Computed properties of Ge2MgSe2Te (Immm)

Ge2MgSe2Te was modelled from Pb2SnSe2Te (Immm; itself made from PbSe by substitution) by replacing Sn by Mg, then replacing Pb by Ge.

Method
Our DFT code relaxed the cell in r2SCAN, with our DFT code's soft PAW datasets, plane waves to 500 eV, Gaussian smearing of 0.1 eV. That geometry also served for G0W0@r2SCAN (VASP). A copy was also relaxed with PBEsol (our DFT code).

Computing times, on virtual CPUs of a shared AMD EPYC server
Method | k-points | One run
r2SCAN (our DFT code) | 10×10×10 | 2.6 min on 1 CPU
PBEsol (our DFT code) | 10×10×10 | 73 s on 1 CPU
r2SCAN+rVV10 (our DFT code) | 10×10×10 | 69 s on 1 CPU
TASK (VASP) | 10×10×10 | not given
HISS+SOC (our DFT code) | 5×5×5 | 4 min on 8 CPUs
HSE06 (our DFT code) | 10×10×10 | 50 s on 16 CPUs
G0W0@r2SCAN (VASP) | 4×4×4 | not given
evGW0@r2SCAN (VASP) | 4×4×4 | not given
One run is the wall time to compute the 6-atom cell from scratch, at fixed geometry with those k-points, plus any analysis of its bands, orbitals and charges, which differs between methods.

A machine-learned potential finds that this structure, once disturbed, distorts and gains at least 17 meV per atom. The G0W0@r2SCAN k-mesh misses a band edge, which was reached by a step of 0.46 eV along the r2SCAN bands. Spin-orbit coupling is left out of the properties listed below, though the crystal holds Te.

Structure
The crystal is orthorhombic (Immm). Its primitive cell in POSCAR format:
Ge2MgSe2Te
1.0
-4.0656 0 0
0 5.713 0
-2.0328 2.8565 -6.075
Se Mg Te Ge
2 1 1 2
Direct
0.6611 0.1611 0.6779
0.3389 0.8389 0.3221
0 0 0
0 0.5 0
0.675 0.675 0.65
0.325 0.325 0.35

Properties
Method | Band gap (eV) | Formation energy (eV/atom) | Volume per atom (Å³) | Harmonic-mean hole mass (m_e)
r2SCAN | 0.32 | −0.443 | 23.52 | 0.11
G0W0@r2SCAN | 0.42 | n/a | n/a | n/a
PBEsol | 0.03 | −0.455 | 22.86 | n/a

In r2SCAN the valence edge is mainly Te p, Se p and Ge s; the conduction edge is mainly Mg s and Ge p. The self-consistent evGW0@r2SCAN in the program VASP gives a band gap of 0.35 eV. TASK in the program VASP disagrees on the band gap, giving 0.70 eV.

Stability
At 0 K, r2SCAN finds it unstable, with imaginary vibration at the zone centre (down to 117i cm⁻¹).